Relaxed structures: Pt3PdSi4

A uniaxial stress strained Pt3PdSi4 along [100]. Positive strain is tensile. Indices refer to the conventional cell of the ordered crystal (Pm). The atoms and the rest of the lattice relaxed, so that the only stress is the imposed one.

Pt3PdSi4 (Pm), -1.5% uniaxial strain along [100], relaxed in PBEsol (VASP):
{"group": "Pm", "cell": {"a": 5.475, "b": 3.605, "c": 5.969, "beta": 90.1}, "sites": [["Pd", "1a", 0.5014, 0, 0.6912], ["Pt", "1a", 0.0011, 0, 0.8063], ["Pt", "1b", 0.4994, 0.5, 0.3117], ["Pt", "1b", 0.9987, 0.5, 0.191], ["Si", "1a", 0.1778, 0, 0.4161], ["Si", "1a", 0.6762, 0, 0.0831], ["Si", "1b", 0.3206, 0.5, 0.9163], ["Si", "1b", 0.8248, 0.5, 0.5842]]}

Pt3PdSi4 (Pm), -0.75% uniaxial strain along [100], relaxed in PBEsol (VASP):
{"group": "Pm", "cell": {"a": 5.517, "b": 3.593, "c": 5.961, "beta": 90.11}, "sites": [["Pd", "1a", 0.5011, 0, 0.6916], ["Pt", "1a", 0.0007, 0, 0.8059], ["Pt", "1b", 0.4998, 0.5, 0.3115], ["Pt", "1b", 0.999, 0.5, 0.1911], ["Si", "1a", 0.1782, 0, 0.4167], ["Si", "1a", 0.6768, 0, 0.0827], ["Si", "1b", 0.3201, 0.5, 0.917], ["Si", "1b", 0.8244, 0.5, 0.5834]]}

Pt3PdSi4 (Pm), +0.75% uniaxial strain along [100], relaxed in PBEsol (VASP):
{"group": "Pm", "cell": {"a": 5.6, "b": 3.564, "c": 5.948, "beta": 90.11}, "sites": [["Pd", "1a", 0.5006, 0, 0.6926], ["Pt", "1a", 0.9999, 0, 0.8051], ["Pt", "1b", 0.5001, 0.5, 0.3113], ["Pt", "1b", 0.9993, 0.5, 0.1914], ["Si", "1a", 0.1793, 0, 0.4178], ["Si", "1a", 0.6777, 0, 0.0818], ["Si", "1b", 0.3192, 0.5, 0.9185], ["Si", "1b", 0.8239, 0.5, 0.5815]]}

Pt3PdSi4 (Pm), +1.5% uniaxial strain along [100], relaxed in PBEsol (VASP):
{"group": "Pm", "cell": {"a": 5.642, "b": 3.551, "c": 5.941, "beta": 90.11}, "sites": [["Pd", "1a", 0.5004, 0, 0.6931], ["Pt", "1a", 0.9995, 0, 0.8047], ["Pt", "1b", 0.5004, 0.5, 0.3113], ["Pt", "1b", 0.9994, 0.5, 0.1914], ["Si", "1a", 0.1798, 0, 0.4184], ["Si", "1a", 0.6783, 0, 0.0814], ["Si", "1b", 0.3186, 0.5, 0.9192], ["Si", "1b", 0.8237, 0.5, 0.5805]]}

Pt3PdSi4 (Pm), +1.5% uniaxial strain along [100], other dimensions held, relaxed in PBEsol (VASP):
{"group": "Pm", "cell": {"a": 5.642, "b": 3.579, "c": 5.955, "beta": 90.11}, "sites": [["Pd", "1a", 0.4993, 0, 0.6933], ["Pt", "1a", 0.9985, 0, 0.8044], ["Pt", "1b", 0.0005, 0.5, 0.1918], ["Pt", "1b", 0.5015, 0.5, 0.3108], ["Si", "1a", 0.18, 0, 0.4175], ["Si", "1a", 0.6787, 0, 0.0823], ["Si", "1b", 0.318, 0.5, 0.9184], ["Si", "1b", 0.8235, 0.5, 0.5815]]}
